Computed properties of La2RuVO6 (P4/mmm)

This crystal was built from La2TiVO6 (P4/mmm; itself made from LaTiO3 by substitution) by replacing Ti by Mn, then replacing Mn by Ru.

We optimised the atoms and lattice with plane-wave PBE in Quantum ESPRESSO, keeping the symmetry. We then ran PBE+U (VASP; U = 3.1 eV on V d, U = 3 eV on Cr d, U = 4.5 eV on Mn d, U = 5.3 eV on Fe d) on the result.

Computing times, on virtual CPUs of a shared server
Method | k-points | One run
PBE (Quantum ESPRESSO) | 8×8×4 | 6.9 min on 8 CPUs
PBE+U (VASP) | 8×8×4 | not given
rSCAN (VASP) | 8×8×4 | not given
One run is the wall time to compute the 10-atom cell from scratch, at fixed geometry with those k-points, plus any analysis of its bands, orbitals and charges, which differs between methods.

A machine-learned potential finds that this structure, once disturbed, distorts and gains at least 131 meV per atom. The density of states is a broadened average over interpolated bands, and can be 20% or more from the value at the Fermi level itself. PBE often misses the gap of magnetic compounds like this one. The spins were started parallel, and another order may lie lower.

The crystal is tetragonal (P4/mmm). Its primitive cell in JSON:
{"lattice_angstrom": [[3.9985, 0.0, 0.0], [0.0, 3.9985, 0.0], [0.0, 0.0, 7.6839]], "species": ["O", "O", "O", "O", "O", "O", "Ru", "V", "La", "La"], "fractional": [[0.5, 0.5, 0.7428], [0.0, 0.5, 0.0], [0.5, 0.0, 0.0], [0.5, 0.5, 0.2572], [0.0, 0.5, 0.5], [0.5, 0.0, 0.5], [0.5, 0.5, 0.0], [0.5, 0.5, 0.5], [0.0, 0.0, 0.755], [0.0, 0.0, 0.245]]}

Property | Method and value
Formation energy (eV/atom) | PBE gives −2.423
Spin moment per atom (μB) | PBE gives 0.10, PBE+U gives 0.10
Volume per atom (Å³) | PBE gives 12.28
Density of states at E_F (states/eV per atom) | PBE gives 0.48, PBE+U gives 0.38

It has no band gap in PBE, and the states at the Fermi level are mainly V d and Ru d.

At 0 K, the machine-learned potential MACE-MPA-0 finds it unstable, with imaginary vibration at the zone centre (down to 101i cm⁻¹).